Relaxed structures: CaPtAl4

In CaPtAl4, one Al atom in 16 (4-fold site) was replaced by Zn, In or Pb. All runs used one cell of 24 atoms, in which the atoms and the lattice relaxed.

CaPtAl4 (P21/m), relaxed in r2SCAN:
{"group": "P2_1/m", "cell": {"a": 4.195, "b": 6.809, "c": 8.14, "beta": 104.91}, "sites": [["Al", "2a", 0, 0, 0], ["Al", "2e", 0.4306, 0.25, 0.8612], ["Al", "4f", 0.1846, 0.5528, 0.3698], ["Ca", "2e", 0.3775, 0.75, 0.755], ["Pt", "2e", 0.2761, 0.25, 0.5513]]}

CaPtAl4 (P21/m), relaxed in PBEsol:
{"group": "P2_1/m", "cell": {"a": 4.182, "b": 6.77, "c": 8.108, "beta": 104.93}, "sites": [["Al", "2a", 0, 0, 0], ["Al", "2e", 0.432, 0.25, 0.8639], ["Al", "4f", 0.1836, 0.5516, 0.3679], ["Ca", "2e", 0.3769, 0.75, 0.7538], ["Pt", "2e", 0.2766, 0.25, 0.5523]]}

Zn substituting for Al (4-fold site) in CaPtAl4 (P21/m), 1 in 16, relaxed in r2SCAN:
24
Lattice="-4.193 -0.0025 6.7719 -4.1935 0.0012 -6.7722 -2.0978 -7.8825 0.002" pbc="T T T"
Al -6.293 -7.879 -6.757
Al -4.197 -2.923 -3.736
Al -6.293 -7.875 -3.383
Al -6.293 -4.968 -3.033
Al -8.407 -6.764 -1.695
Al -4.176 -6.778 -1.693
Pt -8.356 -4.323 -1.673
Pt -4.223 -4.332 -1.677
Ca -6.288 -1.911 -1.693
Ca -2.098 -1.949 -1.708
Al -2.098 -4.974 -0.402
Al -6.29 -4.952 -0.344
Al -6.289 -7.874 -0.004
Al -8.383 -2.894 0.363
Al -4.196 -2.903 0.361
Ca -8.379 -5.939 1.704
Ca -4.203 -5.943 1.703
Pt -6.29 -3.519 1.702
Pt -2.097 -3.546 1.68
Al -6.296 -1.088 1.699
Al -2.095 -1.103 1.696
Al -4.19 -2.923 3.035
Al -4.191 -0.013 3.378
Zn -6.288 -5.112 3.726

Zn substituting for Al (4-fold site) in CaPtAl4 (P21/m), 1 in 16, relaxed in PBEsol:
24
Lattice="-4.1802 -0.0034 6.7343 -4.1805 0.0011 -6.7345 -2.0923 -7.8486 0.0025" pbc="T T T"
Al -6.274 -7.845 -6.719
Al -4.184 -2.897 -3.707
Al -6.275 -7.843 -3.363
Al -6.274 -4.963 -3.023
Al -8.382 -6.756 -1.688
Al -4.164 -6.769 -1.687
Pt -8.333 -4.313 -1.664
Pt -4.209 -4.322 -1.668
Ca -6.27 -1.913 -1.683
Ca -2.092 -1.95 -1.697
Al -2.092 -4.968 -0.394
Al -6.271 -4.947 -0.334
Al -6.272 -7.84 -0.006
Al -8.355 -2.868 0.355
Al -4.186 -2.875 0.352
Ca -8.353 -5.905 1.695
Ca -4.191 -5.909 1.694
Pt -6.271 -3.501 1.697
Pt -2.091 -3.524 1.669
Al -6.273 -1.065 1.689
Al -2.09 -1.077 1.686
Al -4.178 -2.897 3.026
Al -4.178 -0.011 3.363
Zn -6.269 -5.097 3.702

In substituting for Al (4-fold site) in CaPtAl4 (P21/m), 1 in 16, relaxed in r2SCAN:
24
Lattice="-4.2177 0.0113 6.8674 -4.2169 -0.0088 -6.867 -2.1063 -7.8965 -0.0116" pbc="T T T"
Al -4.226 -2.925 -3.795
Al -6.328 -7.89 -3.446
Al -6.324 -4.963 -3.067
Al -8.351 -6.791 -1.663
Al -4.294 -6.792 -1.666
Pt -8.387 -4.329 -1.674
Pt -4.257 -4.326 -1.683
Ca -6.323 -1.926 -1.706
Ca -2.109 -1.942 -1.742
Al -6.319 -4.948 -0.351
Al -2.11 -4.929 -0.376
Al -4.208 -0.005 0.072
Al -8.446 -2.886 0.368
Al -4.207 -2.897 0.373
Ca -4.164 -5.962 1.661
Ca -8.484 -5.948 1.659
Pt -6.33 -3.469 1.668
Pt -2.107 -3.544 1.718
Al -6.364 -1.056 1.711
Al -2.076 -1.101 1.712
Al -4.209 -2.942 3.071
Al -4.213 -0.09 3.353
In -6.323 -5.19 3.72
Al -6.334 -7.867 6.816

In substituting for Al (4-fold site) in CaPtAl4 (P21/m), 1 in 16, relaxed in PBEsol:
24
Lattice="-4.2047 0.0066 6.8219 -4.2044 -0.004 -6.8217 -2.0999 -7.8656 -0.0061" pbc="T T T"
Al -4.212 -2.898 -3.761
Al -6.309 -7.858 -3.415
Al -6.305 -4.958 -3.052
Al -8.34 -6.786 -1.662
Al -4.267 -6.786 -1.667
Pt -8.362 -4.322 -1.66
Pt -4.244 -4.317 -1.67
Ca -6.301 -1.931 -1.69
Ca -2.106 -1.944 -1.724
Al -2.104 -4.926 -0.366
Al -6.299 -4.946 -0.336
Al -4.194 0.001 0.061
Al -8.421 -2.858 0.359
Al -4.193 -2.87 0.366
Ca -8.459 -5.915 1.649
Ca -4.151 -5.933 1.652
Pt -2.101 -3.522 1.709
Pt -6.31 -3.445 1.66
Al -2.074 -1.076 1.703
Al -6.339 -1.028 1.7
Al -4.198 -2.923 3.063
Al -4.2 -0.094 3.379
In -6.303 -5.172 3.687
Al -6.315 -7.843 6.764

Pb substituting for Al (4-fold site) in CaPtAl4 (P21/m), 1 in 16, relaxed in r2SCAN:
24
Lattice="-4.2385 0.015 6.8879 -4.2401 -0.0117 -6.8889 -2.1166 -7.9106 -0.0159" pbc="T T T"
Al -4.262 -2.903 -3.811
Al -6.369 -7.887 -3.492
Al -6.356 -4.975 -3.08
Ca -2.115 -1.934 -1.767
Pt -8.427 -4.35 -1.679
Pt -4.286 -4.332 -1.69
Ca -6.362 -1.922 -1.714
Al -8.295 -6.817 -1.591
Al -4.413 -6.807 -1.594
Al -6.351 -4.924 -0.354
Al -2.122 -4.923 -0.373
Al -4.228 -0.019 0.166
Al -8.493 -2.891 0.358
Al -4.221 -2.898 0.372
Ca -4.161 -5.964 1.647
Ca -8.551 -5.945 1.647
Pt -2.111 -3.54 1.722
Pt -6.363 -3.435 1.662
Al -2.054 -1.095 1.701
Al -6.436 -1.032 1.703
Al -4.214 -2.964 3.074
Al -4.228 -0.181 3.248
Pb -6.357 -5.28 3.698
Al -6.367 -7.857 6.832

Pb substituting for Al (4-fold site) in CaPtAl4 (P21/m), 1 in 16, relaxed in PBEsol:
24
Lattice="-4.2279 -0.0018 6.8281 -4.2303 0.0045 -6.8295 -2.112 -7.8827 0.0031" pbc="T T T"
Al -4.252 -2.87 -3.766
Al -6.353 -7.855 -3.431
Al -6.342 -4.966 -3.058
Pt -8.406 -4.35 -1.657
Pt -4.277 -4.327 -1.672
Ca -6.334 -1.936 -1.679
Ca -2.123 -1.942 -1.733
Al -8.323 -6.821 -1.597
Al -4.36 -6.808 -1.608
Al -2.118 -4.924 -0.36
Al -6.335 -4.932 -0.333
Al -4.216 -0.004 0.129
Al -8.475 -2.862 0.352
Al -4.21 -2.874 0.37
Ca -8.534 -5.918 1.632
Ca -4.149 -5.944 1.635
Pt -2.108 -3.519 1.713
Pt -6.347 -3.404 1.651
Al -2.072 -1.069 1.701
Al -6.393 -0.998 1.702
Al -4.205 -2.946 3.069
Al -4.215 -0.186 3.391
Pb -6.342 -5.252 3.651
Al -6.353 -7.858 6.748
